Relaxed structures: HfNbCN

In HfNbCN, every Nb atom was replaced by V, Mo, Ta or W. Each began in the structure of HfNbCN, and the atoms and the lattice relaxed within its symmetry.

HfMoCN (P3m1), relaxed in PBEsol (VASP):
{"group": "P3m1", "cell": {"a": 2.996, "c": 5.513}, "sites": [["C", "1a", 0, 0, 0.4845], ["Hf", "1c", "2/3", "1/3", 0.7475], ["Mo", "1b", "1/3", "2/3", 0.2545], ["N", "1a", 0, 0, 0.0135]]}

HfWCN (P3m1), relaxed in PBEsol (VASP):
{"group": "P3m1", "cell": {"a": 2.994, "c": 5.55}, "sites": [["C", "1a", 0, 0, 0.4838], ["Hf", "1c", "2/3", "1/3", 0.7463], ["N", "1a", 0, 0, 0.0152], ["W", "1b", "1/3", "2/3", 0.2547]]}

HfWCN (P3m1), held on the lattice of HfNbCN, relaxed in PBEsol (VASP):
{"group": "P3m1", "cell": {"a": 3.1, "c": 5.381}, "sites": [["C", "1a", 0, 0, 0.4847], ["Hf", "1c", "2/3", "1/3", 0.7465], ["N", "1a", 0, 0, 0.0135], ["W", "1b", "1/3", "2/3", 0.2553]]}
